Relaxed structures: NdTl3

One point defect at a time was put into NdTl3: Nd vacancy; Tl vacancy. The perfect cell has 32 atoms. Its lattice was held, and the atoms relaxed.

NdTl3 (Pm-3m), spin-polarized, relaxed in PBEsol (our DFT code):
{"group": "Pm-3m", "cell": {"a": 4.737}, "sites": [["Nd", "1a", 0, 0, 0], ["Tl", "3c", 0, 0.5, 0.5]]}

NdTl3 (Pm-3m), spin-polarized, relaxed in SOGGA (VASP):
{"group": "Pm-3m", "cell": {"a": 4.704}, "sites": [["Nd", "1a", 0, 0, 0], ["Tl", "3c", 0, 0.5, 0.5]]}

NdTl3 (Pm-3m), spin-polarized, relaxed in r2SCAN (our DFT code):
{"group": "Pm-3m", "cell": {"a": 4.816}, "sites": [["Nd", "1a", 0, 0, 0], ["Tl", "3c", 0, 0.5, 0.5]]}

A neutral Nd vacancy in NdTl3 (Pm-3m), 32-atom cell, spin-polarized, relaxed in PBEsol (our DFT code):
{"group": "Pm-3m", "cell": {"a": 9.474}, "sites": [["Nd", "1b", 0.5, 0.5, 0.5], ["Nd", "3c", 0, 0.5, 0.5], ["Nd", "3d", 0, 0, 0.5], ["Tl", "12i", 0, 0.2443, 0.2443], ["Tl", "12j", 0.2492, 0.2492, 0.5]]}
